GeSn11 (P31m)

GeSn11 was derived from GeSi11 (P31m; itself made from Si by substitution) by replacing Si by Sn.

VASP relaxed the cell in r2SCAN, with PBE PAW potentials (Ge_d, Sn_d), a 500 eV cutoff, Gaussian smearing of 0.1 eV. That geometry also served for LDA (GPAW). A copy was also relaxed with PBEsol (VASP) and the machine-learned potential PET-OMAD-S.

Computing times, on virtual CPUs of a shared Intel Xeon server
Method | k-points | One run
r2SCAN (VASP) | 5×5×4 | not given
r2SCAN (GPAW) | 5×5×4 | 15 min on 8 CPUs
PBEsol (VASP) | 5×5×4 | not given
LDA (GPAW) | 5×5×4 | 2.8 min on 6 CPUs
revTPSS (VASP) | 5×5×4 | not given
HSE06 (VASP) | 6×6×4 | not given
PET-OMAD-S | n/a | under 1 s on 1 CPU
One run is the wall time to compute the 12-atom cell from scratch, at fixed geometry with those k-points, plus any analysis of its bands, orbitals and charges, which differs between methods. HSE06 (VASP) takes its exact exchange from every second k-point along each axis.

The density of states is a broadened average over interpolated bands, and can be 20% or more from the value at the Fermi level itself.

The crystal is trigonal (P31m). Its primitive cell in POSCAR format:
GeSn11
1.0
7.9254 0 0
-3.9627 6.8636 0
0 0 7.538
Sn Ge
11 1
Direct
0 0.3279 0.9367
0.3333 0.6667 0.4368
0 0.3175 0.5586
0.3333 0.6667 0.0593
0.6721 0.6721 0.9367
0.6825 0.6825 0.5586
0 0 0.0832
0.3279 0 0.9367
0.6667 0.3333 0.4368
0.3175 0 0.5586
0.6667 0.3333 0.0593
0 0 0.4387

At 0 K, PET-OMAD-S finds no imaginary vibration at the zone centre. In r2SCAN it is unstable against its elements.

Property | r2SCAN | PBEsol | PET-OMAD-S | LDA
Formation energy (eV/atom) | 0.025 | 0.022 | 0.015 | n/a
Volume per atom (Å³) | 34.17 | 33.72 | 33.68 | n/a
Bulk modulus (GPa) | n/a | n/a | 41 | n/a
Density of states within 0.4 eV of E_F (states/eV per atom) | 0.06 | 0.10 | n/a | 0.11

It has no band gap in r2SCAN, and the states at the Fermi level are mainly Sn p. It has none in HSE06 either. The tight-binding model GFN1-xTB disagrees on the bulk modulus, giving 60 GPa.